Relaxed structures: YScCS

Films of YScCS with (11-20) faces were cut to different thicknesses. Each has the bulk's composition, and bare surfaces. The in-plane lattice was held at the bulk's, and all atoms relaxed.

YScCS (R3m), relaxed in PBEsol:
{"group": "R3m", "cell": {"a": 3.551, "c": 18.178}, "sites": [["C", "3a", 0, 0, 0.2596], ["S", "3a", 0, 0, 0.7693], ["Sc", "3a", 0, 0, 0.5264], ["Y", "3a", 0, 0, 0.0005]]}

YScCS (R3m), relaxed in r2SCAN+D3(BJ)-ATM:
{"group": "R3m", "cell": {"a": 3.579, "c": 18.341}, "sites": [["C", "3a", 0, 0, 0.7402], ["S", "3a", 0, 0, 0.2308], ["Sc", "3a", 0, 0, 0.4732], ["Y", "3a", 0, 0, 0.0001]]}

The (11-20) surface of YScCS (R3m), 3.6 Å film, relaxed in r2SCAN:
8
Lattice="6.4758 0.0022 0 -1.9933 5.8918 0 0 0 14.7754" pbc="T T F"
S 1.44 1.43 6.237
Y -0.983 3.217 6.594
Sc 1.704 5.851 6.89
C 3.541 4.564 7.004
C 4.538 1.618 7.772
Sc 2.701 2.905 7.885
Y 0.014 0.271 8.182
S 0.443 4.376 8.539

The (11-20) surface of YScCS (R3m), 3.6 Å film, relaxed in PBEsol:
8
Lattice="6.3967 0.0001 0 -1.9709 5.8254 0 0 0 14.7754" pbc="T T F"
S 1.418 1.415 6.248
Y -0.964 3.185 6.584
Sc 1.676 5.779 6.871
C 3.499 4.51 7.008
C 4.485 1.597 7.767
Sc 2.661 2.866 7.904
Y 0.021 0.273 8.192
S 0.432 4.328 8.527

The (11-20) surface of YScCS (R3m), 3.6 Å film, relaxed in r2SCAN+D3(BJ)-ATM:
8
Lattice="6.4534 0.0019 0 -1.9867 5.8721 0 0 0 14.7754" pbc="T T F"
S 1.434 1.425 6.234
Y -0.977 3.206 6.588
Sc 1.697 5.832 6.886
C 3.529 4.549 7.002
C 4.523 1.613 7.774
Sc 2.69 2.896 7.89
Y 0.016 0.27 8.188
S 0.441 4.361 8.541

The (11-20) surface of YScCS (R3m), 5.3 Å film, relaxed in r2SCAN:
12
Lattice="6.4758 0.0022 0 -1.9933 5.8918 0 0 0 16.5507" pbc="T T F"
S 1.757 1.46 6.228
Y 5.142 3.114 6.431
Sc 3.787 0.01 6.748
C 3.488 4.569 6.765
Y 0.139 0.176 8.275
C 4.564 1.595 8.275
Sc 2.642 3.097 8.275
S 0.351 4.339 8.275
Sc 3.787 0.01 9.803
C 3.488 4.569 9.786
Y 5.142 3.114 10.12
S 1.757 1.46 10.322

The (11-20) surface of YScCS (R3m), 5.3 Å film, relaxed in PBEsol:
12
Lattice="6.3967 0.0001 0 -1.9709 5.8254 0 0 0 16.5507" pbc="T T F"
S 1.713 1.474 6.255
Y 5.113 3.046 6.457
Sc 3.724 0.013 6.753
C 3.451 4.514 6.775
Y 0.14 0.165 8.275
C 4.504 1.574 8.275
Sc 2.605 3.061 8.275
S 0.341 4.297 8.275
Sc 3.724 0.013 9.798
C 3.451 4.514 9.775
Y 5.113 3.046 10.094
S 1.713 1.474 10.296

The (11-20) surface of YScCS (R3m), 5.3 Å film, relaxed in r2SCAN+D3(BJ)-ATM:
12
Lattice="6.4534 0.0019 0 -1.9867 5.8721 0 0 0 16.5507" pbc="T T F"
S 1.737 1.46 6.23
Y 5.136 3.1 6.431
Sc 3.771 0.011 6.747
C 3.477 4.553 6.762
Y 0.14 0.175 8.275
C 4.547 1.589 8.275
Sc 2.636 3.085 8.275
S 0.351 4.325 8.275
Sc 3.771 0.011 9.804
C 3.477 4.553 9.789
Y 5.136 3.1 10.12
S 1.737 1.46 10.32

The (11-20) surface of YScCS (R3m), 7.1 Å film, relaxed in r2SCAN:
16
Lattice="6.4758 0.0022 0 -1.9933 5.8918 0 0 0 18.3261" pbc="T T F"
S 1.519 1.488 6.251
Y 5.367 3.098 6.472
Sc 3.761 0.052 6.752
C 3.489 4.504 6.814
C 4.571 1.605 8.025
Sc 2.684 3.018 8.079
Y 0.049 0.116 8.176
S 0.429 4.462 8.223
S 1.426 1.516 10.103
Sc 3.68 0.072 10.247
Y -0.948 3.062 10.15
C 3.574 4.551 10.301
C 4.486 1.558 11.512
Sc 2.764 2.998 11.574
Y 6.363 0.152 11.854
S 0.523 4.434 12.075

The (11-20) surface of YScCS (R3m), 7.1 Å film, relaxed in PBEsol:
16
Lattice="6.3967 0.0001 0 -1.9709 5.8254 0 0 0 18.3261" pbc="T T F"
S 1.502 1.487 6.291
Y 5.305 3.044 6.507
Sc 3.704 0.055 6.768
C 3.442 4.449 6.838
C 4.51 1.575 8.073
Sc 2.647 2.996 8.14
Y 0.063 0.111 8.193
S 0.422 4.41 8.232
S 1.408 1.498 10.095
Y -0.922 3.023 10.133
Sc 3.633 0.083 10.186
C 3.525 4.487 10.253
C 4.427 1.536 11.488
Sc 2.719 2.968 11.559
Y 6.291 0.131 11.82
S 0.517 4.399 12.035

The (11-20) surface of YScCS (R3m), 7.1 Å film, relaxed in r2SCAN+D3(BJ)-ATM:
16
Lattice="6.4534 0.0019 0 -1.9867 5.8721 0 0 0 18.3261" pbc="T T F"
S 1.512 1.486 6.256
Y 5.351 3.084 6.476
Sc 3.745 0.052 6.755
C 3.476 4.489 6.815
C 4.554 1.598 8.036
Sc 2.675 3.012 8.092
Y 0.051 0.113 8.18
S 0.428 4.447 8.228
S 1.421 1.511 10.098
Y -0.942 3.049 10.146
Sc 3.668 0.076 10.235
C 3.561 4.534 10.29
C 4.469 1.552 11.511
Sc 2.752 2.988 11.571
Y 6.344 0.148 11.851
S 0.519 4.422 12.071

The (11-20) surface of YScCS (R3m), 8.9 Å film, relaxed in r2SCAN:
20
Lattice="6.4758 0.0022 0 -1.9933 5.8918 0 0 0 20.1015" pbc="T T F"
S 1.635 1.464 6.218
Y 5.241 3.088 6.437
Sc 3.743 0.036 6.747
C 3.471 4.521 6.762
Y 0.095 0.106 8.165
C 4.565 1.568 8.169
Sc 2.679 3.123 8.226
S 0.399 4.426 8.212
Sc 3.814 0.115 10.051
S 1.497 1.576 10.051
Y 5.417 2.979 10.051
C 3.523 4.521 10.051
Y 0.095 0.106 11.937
C 4.565 1.568 11.932
Sc 2.679 3.123 11.876
S 0.399 4.426 11.889
C 3.471 4.521 13.339
Sc 3.743 0.036 13.355
Y 5.241 3.088 13.664
S 1.635 1.464 13.883

The (11-20) surface of YScCS (R3m), 8.9 Å film, relaxed in PBEsol:
20
Lattice="6.3967 0.0001 0 -1.9709 5.8254 0 0 0 20.1015" pbc="T T F"
S 1.582 1.472 6.27
Y 5.223 3.032 6.488
Sc 3.686 0.042 6.765
C 3.425 4.466 6.787
Y 0.095 0.093 8.201
C 4.505 1.548 8.188
S 0.401 4.387 8.243
Sc 2.642 3.079 8.251
Sc 3.739 0.119 10.051
S 1.475 1.561 10.051
Y 5.371 2.935 10.051
C 3.486 4.462 10.051
Y 0.095 0.093 11.901
C 4.505 1.548 11.914
Sc 2.642 3.079 11.85
S 0.401 4.387 11.858
Sc 3.686 0.042 13.336
C 3.425 4.466 13.314
Y 5.223 3.032 13.614
S 1.582 1.472 13.831

The (11-20) surface of YScCS (R3m), 8.9 Å film, relaxed in r2SCAN+D3(BJ)-ATM:
20
Lattice="6.4534 0.0019 0 -1.9867 5.8721 0 0 0 20.1015" pbc="T T F"
S 1.616 1.467 6.227
Y 5.238 3.073 6.444
Sc 3.729 0.036 6.749
C 3.46 4.505 6.763
Y 0.094 0.103 8.173
C 4.548 1.563 8.173
Sc 2.67 3.11 8.229
S 0.4 4.415 8.222
Sc 3.794 0.114 10.051
S 1.491 1.573 10.051
Y 5.4 2.966 10.051
C 3.512 4.506 10.051
Y 0.094 0.103 11.928
C 4.548 1.563 11.929
Sc 2.67 3.11 11.873
S 0.4 4.415 11.879
C 3.46 4.505 13.338
Sc 3.729 0.036 13.352
Y 5.238 3.073 13.657
S 1.616 1.467 13.875
